YGa2AlN4 (P2/m)

This crystal was derived from YSc2AlN4 (P2/m; itself made from ScN by substitution) by replacing Sc by Ga.

How was it computed?
VASP relaxed the cell in PBE, with PBE PAW potentials (N, Al, Ga_d, Y_sv), a 520 eV cutoff, Gaussian smearing of 0.02 eV. That geometry also served for G0W0@PBEsol (VASP). A copy was also relaxed with the machine-learned potential PET-OMAD-S.

Computing times, on virtual CPUs of a shared server
Method | k-points | One run
PBE (VASP) | 5×7×5 | 3.1 min on 1 CPU
LAK (VASP) | 5×7×5 | 12 min on 1 CPU
HSE03 (VASP) | 3×4×3 | 13 min on 4 CPUs
G0W0@PBEsol (VASP) | 2×4×2 | 11 min on 8 CPUs
PET-OMAD-S | n/a | under 1 s on 1 CPU
One run is the wall time to compute the 8-atom cell from scratch, at fixed geometry with those k-points, plus any analysis of its bands, orbitals and charges, which differs between methods.

A machine-learned potential finds that this structure, once disturbed, distorts and gains at least 261 meV per atom. The G0W0@PBEsol gap is rough, as its k-mesh is coarse.

Where are the atoms?
The crystal is monoclinic (P2/m). Its primitive cell in extended XYZ format, in Å:
8
Lattice="5.3147 0 0.1095 0 3.1835 0 -1.6687 0 5.1233" pbc="T T T"
N -0.069 0 3.849
N 0.926 1.592 1.539
N 2.72 1.592 3.694
N 3.715 0 1.384
Al 1.823 0 2.616
Ga 0 0 0
Ga -0.834 1.592 2.562
Y 2.657 1.592 0.055

What is known of its stability?
At 0 K, PET-OMAD-S finds it unstable against strain.

What does the calculation predict?
Property | Method and value
Band gap (eV) | PBE gives 1.01, G0W0@PBEsol gives 1.69
Formation energy (eV/atom) | PBE gives −0.573, PET-OMAD-S gives −0.748
Volume per atom (Å³) | PBE gives 10.91, PET-OMAD-S gives 10.46
Bulk modulus (GPa) | PBE gives 163
Harmonic-mean electron mass (m_e) | PBE gives 0.154
Shear modulus (GPa) | PBE gives 93

In PBE the gap is indirect; the valence edge is mainly N p; the conduction edge is mainly Ga s and N s.